Relaxed structures: Mn2CuAl5

In Mn2CuAl5, every Cu atom was replaced by Fe or Re. Each began in the structure of Mn2CuAl5, and the atoms and the lattice relaxed within its symmetry.

Mn2CuAl5 (Amm2), spin-polarized, relaxed in PBEsol:
{"group": "Amm2", "cell": {"a": 5.404, "b": 5.403, "c": 14.813}, "sites": [["Al", "2a", 0, 0, 0.4989], ["Al", "2b", 0.5, 0, 0.0009], ["Al", "8f", 0.2469, 0.2478, 0.134], ["Al", "8f", 0.2494, 0.2436, 0.866], ["Cu", "2a", 0, 0, 0.2528], ["Cu", "2b", 0.5, 0, 0.4995], ["Mn", "2a", 0, 0, 0.7495], ["Mn", "2a", 0, 0, 0.9976], ["Mn", "2b", 0.5, 0, 0.2532], ["Mn", "2b", 0.5, 0, 0.7476]]}
